Relaxed structures: Y2CoNiB2N2

One point defect at a time was put into Y2CoNiB2N2: B-on-N antisite; Co-on-N antisite; Y vacancy. The perfect cell has 32 atoms. Its lattice was held, and the atoms relaxed.

Y2CoNiB2N2 (P-4m2), relaxed in r2SCAN+rVV10:
{"group": "P-4m2", "cell": {"a": 3.462, "c": 7.455}, "sites": [["B", "2g", 0, 0.5, 0.8469], ["Co", "1a", 0, 0, 0], ["N", "2g", 0, 0.5, 0.647], ["Ni", "1b", 0.5, 0.5, 0], ["Y", "2g", 0, 0.5, 0.3317]]}

A neutral B-on-N antisite in Y2CoNiB2N2 (P-4m2), 32-atom cell, relaxed in r2SCAN:
32
Lattice="0 6.9403 0 -6.9403 0 0 3.4702 3.4702 7.4698" pbc="T T T"
Co -3.47 0.016 0.014
Co -3.47 3.454 0.014
Ni -5.221 5.205 0.022
Ni -1.719 5.205 0.022
B -5.199 3.47 1.13
B -1.742 3.47 1.13
B -5.199 6.94 1.13
B -1.742 6.94 1.13
Y 0 1.735 2.442
Y -3.47 1.735 2.473
Y -3.47 5.205 2.45
Y 0 5.205 2.495
N -5.194 3.486 2.612
N -1.747 3.486 2.612
N -5.194 6.925 2.612
N -1.747 6.925 2.612
N -3.47 5.205 4.839
N -3.47 8.675 4.846
N 0 5.205 4.851
B 0 8.675 4.871
Y -1.758 3.487 4.969
Y 1.758 3.487 4.969
Y -1.758 6.923 4.969
Y 1.758 6.923 4.969
B -3.47 5.205 6.335
B 0 5.205 6.333
B -3.47 8.675 6.329
B 0 8.675 6.493
Ni -1.739 5.205 7.46
Ni 1.739 5.205 7.46
Co -3.47 6.945 7.462
Co -3.47 10.406 7.462

A neutral B-on-N antisite in Y2CoNiB2N2 (P-4m2), 32-atom cell, relaxed in PBEsol:
32
Lattice="0 6.9013 0 -6.9013 0 0 3.4506 3.4506 7.4162" pbc="T T T"
Co -3.451 0.015 0.012
Co -3.451 3.436 0.012
Ni -5.191 5.176 0.02
Ni -1.71 5.176 0.02
B -5.17 3.451 1.123
B -1.731 3.451 1.123
B -5.17 6.901 1.123
B -1.731 6.901 1.123
Y 0 1.725 2.417
Y -3.451 5.176 2.442
Y -3.451 1.725 2.464
Y 0 5.176 2.482
N -5.166 3.463 2.602
N -1.735 3.463 2.602
N -5.166 6.888 2.602
N -1.735 6.888 2.602
N -3.451 5.176 4.799
N 0 5.176 4.807
N -3.451 8.627 4.805
B 0 8.627 4.822
Y -1.749 3.47 4.931
Y 1.749 3.47 4.931
Y -1.749 6.882 4.931
Y 1.749 6.882 4.931
B -3.451 5.176 6.292
B 0 5.176 6.286
B -3.451 8.627 6.284
B 0 8.627 6.444
Co -3.451 3.447 7.409
Ni -1.728 5.176 7.407
Ni 1.728 5.176 7.407
Co -3.451 6.904 7.409

A neutral B-on-N antisite in Y2CoNiB2N2 (P-4m2), 32-atom cell, relaxed in r2SCAN+rVV10:
32
Lattice="0 6.9231 0 -6.9231 0 0 3.4615 3.4615 7.4552" pbc="T T T"
Co -3.462 0.016 0.014
Co -3.462 3.445 0.014
Ni -5.208 5.192 0.022
Ni -1.715 5.192 0.022
B -5.186 3.461 1.128
B -1.737 3.461 1.128
B -5.186 6.923 1.128
B -1.737 6.923 1.128
Y 0 1.731 2.435
Y -3.462 5.192 2.446
Y -3.462 1.731 2.469
Y 0 5.192 2.49
N -5.181 3.476 2.61
N -1.742 3.476 2.61
N -5.181 6.908 2.61
N -1.742 6.908 2.61
N -3.462 5.192 4.827
N 0 5.192 4.838
N -3.462 8.654 4.834
B 0 8.654 4.858
Y -1.754 3.479 4.96
Y 1.754 3.479 4.96
Y -1.754 6.905 4.96
Y 1.754 6.905 4.96
B -3.462 5.192 6.324
B 0 5.192 6.32
B -3.462 8.654 6.316
B 0 8.654 6.479
Ni -1.735 5.192 7.445
Ni 1.735 5.192 7.445
Co -3.462 6.928 7.448
Co -3.462 10.38 7.448

A neutral Co-on-N antisite in Y2CoNiB2N2 (P-4m2), 32-atom cell, relaxed in r2SCAN:
32
Lattice="0 6.9403 0 -6.9403 0 0 3.4702 3.4702 7.4698" pbc="T T T"
B -5.22 3.447 1.118
B -1.72 3.447 1.118
B -5.22 6.963 1.118
B -1.72 6.963 1.118
Y -3.47 1.735 2.441
Y 0 1.735 2.406
Y -3.47 5.205 2.404
Y 0 5.205 2.452
N -5.2 3.477 2.586
N -1.74 3.477 2.586
N -5.2 6.934 2.586
N -1.74 6.934 2.586
N -3.47 5.205 4.803
N 0 5.205 4.756
N -3.47 8.675 4.77
Y -1.761 3.494 4.93
Y 1.761 3.494 4.93
Y -1.761 6.917 4.93
Y 1.761 6.917 4.93
Co 0 8.675 5.358
B 0 5.205 6.216
B -3.47 8.675 6.234
B -3.47 5.205 6.3
B 0 8.675 7.196
Co -3.47 3.479 7.435
Ni -1.745 5.205 7.426
Ni 1.745 5.205 7.426
Co -3.47 6.931 7.435
Co 0 3.569 7.45
Co 0 6.841 7.45
Ni -1.837 8.675 7.453
Ni 1.837 8.675 7.453

A neutral Co-on-N antisite in Y2CoNiB2N2 (P-4m2), 32-atom cell, relaxed in PBEsol:
32
Lattice="0 6.9013 0 -6.9013 0 0 3.4506 3.4506 7.4162" pbc="T T T"
B -5.192 3.428 1.109
B -1.709 3.428 1.109
B -5.192 6.924 1.109
B -1.709 6.924 1.109
Y -3.451 1.725 2.427
Y 0 1.725 2.389
Y -3.451 5.176 2.398
Y 0 5.176 2.434
N -5.173 3.453 2.575
N -1.728 3.453 2.575
N -5.173 6.899 2.575
N -1.728 6.899 2.575
N 0 5.176 4.711
N -3.451 8.627 4.725
N -3.451 5.176 4.756
Y -1.757 3.48 4.888
Y 1.757 3.48 4.888
Y -1.757 6.872 4.888
Y 1.757 6.872 4.888
Co 0 8.627 5.336
B -3.451 5.176 6.249
B 0 5.176 6.168
B -3.451 8.627 6.186
B 0 8.627 7.173
Co -3.451 3.464 7.377
Co 0 3.555 7.398
Ni -1.738 5.176 7.368
Ni 1.738 5.176 7.368
Co 0 6.797 7.398
Co -3.451 6.888 7.377
Ni -1.832 8.627 7.401
Ni 1.832 8.627 7.401

A neutral Co-on-N antisite in Y2CoNiB2N2 (P-4m2), 32-atom cell, relaxed in r2SCAN+rVV10:
32
Lattice="0 6.9231 0 -6.9231 0 0 3.4615 3.4615 7.4552" pbc="T T T"
B -5.207 3.439 1.115
B -1.716 3.439 1.115
B -5.207 6.946 1.115
B -1.716 6.946 1.115
Y -3.462 1.731 2.436
Y 0 1.731 2.402
Y -3.462 5.192 2.4
Y 0 5.192 2.447
N -5.187 3.468 2.584
N -1.736 3.468 2.584
N -5.187 6.917 2.584
N -1.736 6.917 2.584
N 0 5.192 4.744
N -3.462 5.192 4.791
N -3.462 8.654 4.758
Y -1.757 3.486 4.922
Y 1.757 3.486 4.922
Y -1.757 6.899 4.922
Y 1.757 6.899 4.922
Co 0 8.654 5.343
B 0 5.192 6.203
B -3.462 8.654 6.222
B -3.462 5.192 6.288
B 0 8.654 7.178
Co -3.462 3.471 7.42
Co 0 3.561 7.436
Ni -1.741 5.192 7.411
Ni 1.741 5.192 7.411
Co 0 6.824 7.436
Co -3.462 6.914 7.42
Ni -1.833 8.654 7.438
Ni 1.833 8.654 7.438

A neutral Y vacancy in Y2CoNiB2N2 (P-4m2), 32-atom cell, relaxed in r2SCAN:
31
Lattice="0 6.9403 0 -6.9403 0 0 3.4702 3.4702 7.4698" pbc="T T T"
Co -3.47 0.014 0.011
Co -3.47 3.456 0.011
Ni -5.214 5.205 0.012
Ni -1.726 5.205 0.012
B -5.227 3.451 1.163
B -1.713 3.451 1.163
B -5.227 6.96 1.163
B -1.713 6.96 1.163
Y -3.47 1.735 2.469
Y -3.47 5.205 2.492
Y 0 5.205 2.475
N -5.146 3.533 2.602
N -1.794 3.533 2.602
N -5.146 6.878 2.602
N -1.794 6.878 2.602
N -3.47 5.205 4.843
N 0 5.205 4.848
N -3.47 8.675 4.84
Y -1.705 3.439 4.922
Y 1.705 3.439 4.922
Y -1.705 6.971 4.922
Y 1.705 6.971 4.922
N 0 8.675 4.97
B -3.47 5.205 6.325
B 0 5.205 6.348
B -3.47 8.675 6.34
B 0 8.675 6.425
Co -3.47 3.476 7.467
Ni -1.751 5.205 7.465
Ni 1.751 5.205 7.465
Co -3.47 6.935 7.467

A neutral Y vacancy in Y2CoNiB2N2 (P-4m2), 32-atom cell, relaxed in PBEsol:
31
Lattice="0 6.9013 0 -6.9013 0 0 3.4506 3.4506 7.4162" pbc="T T T"
Co -3.451 0.014 0.012
Co -3.451 3.436 0.012
Ni -5.185 5.176 0.012
Ni -1.716 5.176 0.012
B -5.198 3.432 1.153
B -1.704 3.432 1.153
B -5.198 6.92 1.153
B -1.704 6.92 1.153
Y -3.451 1.725 2.458
Y -3.451 5.176 2.477
Y 0 5.176 2.464
N -5.121 3.51 2.592
N -1.78 3.51 2.592
N -5.121 6.842 2.592
N -1.78 6.842 2.592
N -3.451 5.176 4.799
N 0 5.176 4.805
N -3.451 8.627 4.797
Y -1.698 3.422 4.889
Y 1.698 3.422 4.889
Y -1.698 6.93 4.889
Y 1.698 6.93 4.889
N 0 8.627 4.92
B -3.451 5.176 6.278
B 0 5.176 6.3
B -3.451 8.627 6.291
B 0 8.627 6.375
Co -3.451 3.455 7.411
Ni -1.741 5.176 7.41
Ni 1.741 5.176 7.41
Co -3.451 6.897 7.411

A neutral Y vacancy in Y2CoNiB2N2 (P-4m2), 32-atom cell, relaxed in r2SCAN+rVV10:
31
Lattice="0 6.9231 0 -6.9231 0 0 3.4615 3.4615 7.4552" pbc="T T T"
Co -3.462 0.014 0.011
Co -3.462 3.448 0.011
Ni -5.201 5.192 0.012
Ni -1.722 5.192 0.012
B -5.216 3.44 1.161
B -1.707 3.44 1.161
B -5.216 6.944 1.161
B -1.707 6.944 1.161
Y -3.462 1.731 2.465
Y -3.462 5.192 2.486
Y 0 5.192 2.471
N -5.136 3.521 2.6
N -1.787 3.521 2.6
N -5.136 6.863 2.6
N -1.787 6.863 2.6
N -3.462 5.192 4.829
N 0 5.192 4.836
N -3.462 8.654 4.828
Y -1.701 3.431 4.913
Y 1.701 3.431 4.913
Y -1.701 6.954 4.913
Y 1.701 6.954 4.913
N 0 8.654 4.953
B -3.462 5.192 6.311
B 0 5.192 6.336
B -3.462 8.654 6.328
B 0 8.654 6.41
Co -3.462 3.468 7.453
Ni -1.747 5.192 7.45
Ni 1.747 5.192 7.45
Co -3.462 6.917 7.453
